Relaxed structures: MoIrCuAl6

In MoIrCuAl6, one Cu atom in 4 was replaced by Li or Au. All runs used one cell of 36 atoms, in which the atoms and the lattice relaxed.

MoIrCuAl6 (Cm), relaxed in LDA:
{"group": "Cm", "cell": {"a": 5.64, "b": 5.638, "c": 9.739, "beta": 106.77}, "sites": [["Al", "4b", 0.0073, 0.2503, 0.5149], ["Al", "4b", 0.168, 0.2497, 0.8362], ["Al", "4b", 0.3249, 0.2503, 0.1494], ["Cu", "2a", 0.4948, 0, 0.9895], ["Ir", "2a", 0.3404, 0.5, 0.6811], ["Mo", "2a", 0.1643, 0, 0.3284]]}

Li substituting for Cu in MoIrCuAl6 (Cm), 1 in 4, relaxed in LDA:
36
Lattice="5.662 5.6662 0.0036 5.662 -5.6662 -0.0036 0 2.8271 -9.3202" pbc="T T T"
Li 5.662 -0.028 -9.122
Al 1.39 1.382 -7.971
Al 9.934 1.382 -7.971
Al 4.281 4.274 -7.955
Al 7.043 4.274 -7.955
Al 4.108 -1.541 -7.84
Al 7.216 -1.541 -7.84
Al 4.139 1.531 -7.848
Al 7.185 1.531 -7.848
Mo 5.662 -2.862 -6.29
Mo 2.803 0.006 -6.267
Mo 8.521 0.006 -6.267
Mo 5.662 2.853 -6.259
Al 4.247 -1.423 -4.562
Al 7.077 -1.423 -4.562
Al 1.405 1.415 -4.531
Al 4.245 1.419 -4.515
Al 7.079 1.419 -4.515
Al 9.919 1.415 -4.531
Al 4.254 4.252 -4.502
Al 7.07 4.252 -4.502
Ir 5.662 -0.037 -2.998
Ir 2.802 2.836 -2.99
Ir 8.522 2.836 -2.99
Ir 5.662 5.69 -2.962
Al 4.252 1.415 -1.583
Al 7.071 1.415 -1.583
Al 4.24 4.244 -1.564
Al 7.084 4.244 -1.564
Al 4.251 -1.42 -1.525
Al 7.073 -1.42 -1.525
Al 1.424 1.417 -1.527
Al 9.9 1.417 -1.527
Cu 5.662 2.83 -0.161
Cu 2.84 0.002 -0.144
Cu 8.484 0.002 -0.144

Au substituting for Cu in MoIrCuAl6 (Cm), 1 in 4, relaxed in LDA:
36
Lattice="5.6539 5.6557 0.0019 5.6539 -5.6557 -0.0019 0 2.8246 -9.3899" pbc="T T T"
Al 1.408 1.412 -7.992
Al 9.9 1.412 -7.992
Al 4.238 4.245 -7.998
Al 7.069 4.245 -7.998
Al 4.198 -1.457 -7.905
Al 7.11 -1.457 -7.905
Al 4.196 1.45 -7.905
Al 7.112 1.45 -7.905
Mo 5.654 -2.868 -6.283
Mo 2.785 -0.003 -6.288
Mo 8.523 -0.003 -6.288
Mo 5.654 2.87 -6.301
Al 4.243 -1.418 -4.56
Al 7.065 -1.418 -4.56
Al 4.241 1.412 -4.598
Al 7.067 1.412 -4.598
Al 4.248 4.245 -4.554
Al 7.059 4.245 -4.554
Al 1.408 1.409 -4.525
Al 9.9 1.409 -4.525
Ir 5.654 0.035 -3.021
Ir 2.864 2.823 -3.014
Ir 8.444 2.823 -3.014
Ir 5.654 5.62 -2.983
Al 4.191 -1.365 -1.638
Al 7.117 -1.365 -1.638
Al 1.467 1.368 -1.615
Al 9.841 1.368 -1.615
Al 4.254 1.421 -1.524
Al 7.054 1.421 -1.524
Al 4.243 4.226 -1.511
Al 7.065 4.226 -1.511
Au 5.654 -2.821 -0.112
Cu 2.831 -0.002 -0.1
Cu 8.476 -0.002 -0.1
Cu 5.654 2.825 -0.083
